Relaxed structures: AgO

In AgO, every O atom was replaced by S or Se. Each began in the structure of AgO, and the atoms and the lattice relaxed within its symmetry.

AgO (P21/c), unstable to distortion according to a learned potential, relaxed in LDA (VASP):
{"group": "P2_1/c", "cell": {"a": 5.686, "b": 3.439, "c": 5.462, "beta": 107.74}, "sites": [["Ag", "2a", 0, 0, 0], ["Ag", "2d", 0.5, 0, 0.5], ["O", "4e", 0.2887, 0.6623, 0.2182]]}

AgS (C2/c), relaxed in LDA (VASP):
{"group": "C2/c", "cell": {"a": 6.06, "b": 4.055, "c": 6.166, "beta": 107.25}, "sites": [["Ag", "4d", 0.25, 0.25, 0.5], ["S", "4e", 0, 0.1381, 0.75]]}

AgSe (C2/c), relaxed in LDA (VASP):
{"group": "C2/c", "cell": {"a": 6.429, "b": 4.105, "c": 6.415, "beta": 108.36}, "sites": [["Ag", "4d", 0.25, 0.25, 0.5], ["Se", "4e", 0, 0.1614, 0.75]]}
